Relaxed structures: Hg2SeTe

A uniaxial stress strained Hg2SeTe along [001]. Positive strain is tensile. The atoms and the rest of the lattice relaxed, so that the only stress is the imposed one.

Hg2SeTe (P-4m2), -1.5% uniaxial strain along [001], relaxed in PBE (GPAW):
{"group": "P-4m2", "cell": {"a": 4.603, "c": 6.341}, "sites": [["Hg", "2g", 0, 0.5, 0.2356], ["Se", "1b", 0.5, 0.5, 0], ["Te", "1d", 0, 0, 0.5]]}

Hg2SeTe (P-4m2), -3% uniaxial strain along [001], relaxed in PBE (GPAW):
{"group": "P-4m2", "cell": {"a": 4.632, "c": 6.245}, "sites": [["Hg", "2g", 0, 0.5, 0.2355], ["Se", "1b", 0.5, 0.5, 0], ["Te", "1d", 0, 0, 0.5]]}

Hg2SeTe (P-4m2), -4.5% uniaxial strain along [001], relaxed in PBE (GPAW):
{"group": "P-4m2", "cell": {"a": 4.66, "c": 6.148}, "sites": [["Hg", "2g", 0, 0.5, 0.2353], ["Se", "1b", 0.5, 0.5, 0], ["Te", "1d", 0, 0, 0.5]]}

Hg2SeTe (P-4m2), -4.5% uniaxial strain along [001], other dimensions held, relaxed in PBE (GPAW):
{"group": "P-4m2", "cell": {"a": 4.574, "c": 6.148}, "sites": [["Hg", "2g", 0, 0.5, 0.235], ["Se", "1b", 0.5, 0.5, 0], ["Te", "1d", 0, 0, 0.5]]}
